Relaxed structures: MgHfPd2

One point defect at a time was put into MgHfPd2: Pd-on-Mg antisite; Hf-on-Mg antisite. The perfect cell has 32 atoms. Its lattice was held, and the atoms relaxed.

MgHfPd2 (P63/mmc), relaxed in PBEsol:
{"group": "P6_3/mmc", "cell": {"a": 4.355, "c": 8.43}, "sites": [["Hf", "2d", "1/3", "2/3", 0.75], ["Mg", "2a", 0, 0, 0], ["Pd", "4f", "1/3", "2/3", 0.0894]]}

A neutral Pd-on-Mg antisite in MgHfPd2 (P63/mmc), 32-atom cell, relaxed in r2SCAN:
{"group": "P3m1", "cell": {"a": 8.722, "c": 8.544}, "sites": [["Hf", "1a", 0, 0, 0.7506], ["Hf", "1c", "2/3", "1/3", 0.2489], ["Hf", "3d", 0.0058, 0.5029, 0.7521], ["Hf", "3d", 0.1743, 0.3486, 0.2455], ["Mg", "1b", "1/3", "2/3", 0.5019], ["Mg", "3d", 0.3294, 0.1647, 0.9968], ["Mg", "3d", 0.3319, 0.166, 0.4974], ["Pd", "1a", 0, 0, 0.0921], ["Pd", "1a", 0, 0, 0.4088], ["Pd", "1b", "1/3", "2/3", 0.0487], ["Pd", "1c", "2/3", "1/3", 0.5893], ["Pd", "1c", "2/3", "1/3", 0.9067], ["Pd", "3d", 0.0007, 0.5004, 0.4112], ["Pd", "3d", 0.1669, 0.3339, 0.5907], ["Pd", "3d", 0.1693, 0.3386, 0.9108], ["Pd", "3d", 0.5067, 0.0134, 0.0894]]}

A neutral Pd-on-Mg antisite in MgHfPd2 (P63/mmc), 32-atom cell, relaxed in PBEsol:
{"group": "P3m1", "cell": {"a": 8.71, "c": 8.43}, "sites": [["Hf", "1a", 0, 0, 0.7498], ["Hf", "1c", "2/3", "1/3", 0.2493], ["Hf", "3d", 0.0068, 0.5034, 0.7524], ["Hf", "3d", 0.1736, 0.3473, 0.2457], ["Mg", "1b", "1/3", "2/3", 0.5007], ["Mg", "3d", 0.3296, 0.1648, 0.9957], ["Mg", "3d", 0.3324, 0.1662, 0.4979], ["Pd", "1a", 0, 0, 0.0904], ["Pd", "1a", 0, 0, 0.4094], ["Pd", "1b", "1/3", "2/3", 0.0503], ["Pd", "1c", "2/3", "1/3", 0.5891], ["Pd", "1c", "2/3", "1/3", 0.9083], ["Pd", "3d", 0.0006, 0.5003, 0.4119], ["Pd", "3d", 0.1669, 0.3337, 0.5896], ["Pd", "3d", 0.1699, 0.3398, 0.9117], ["Pd", "3d", 0.5063, 0.0125, 0.0888]]}

A neutral Hf-on-Mg antisite in MgHfPd2 (P63/mmc), 32-atom cell, relaxed in r2SCAN:
{"group": "P-3m1", "cell": {"a": 8.722, "c": 8.544}, "sites": [["Hf", "1a", 0, 0, 0], ["Hf", "2d", "1/3", "2/3", 0.2549], ["Hf", "6i", 0.1689, 0.3377, 0.7458], ["Mg", "1b", 0, 0, 0.5], ["Mg", "3e", 0, 0.5, 0], ["Mg", "3f", 0, 0.5, 0.5], ["Pd", "2d", "1/3", "2/3", 0.591], ["Pd", "2d", "1/3", "2/3", 0.9121], ["Pd", "6i", 0.1664, 0.3329, 0.0896], ["Pd", "6i", 0.1671, 0.3343, 0.4093]]}

A neutral Hf-on-Mg antisite in MgHfPd2 (P63/mmc), 32-atom cell, relaxed in PBEsol:
{"group": "P-3m1", "cell": {"a": 8.71, "c": 8.43}, "sites": [["Hf", "1a", 0, 0, 0], ["Hf", "2d", "1/3", "2/3", 0.2543], ["Hf", "6i", 0.1686, 0.3373, 0.7462], ["Mg", "1b", 0, 0, 0.5], ["Mg", "3e", 0, 0.5, 0], ["Mg", "3f", 0, 0.5, 0.5], ["Pd", "2d", "1/3", "2/3", 0.5902], ["Pd", "2d", "1/3", "2/3", 0.9126], ["Pd", "6i", 0.1665, 0.333, 0.0887], ["Pd", "6i", 0.167, 0.334, 0.4098]]}
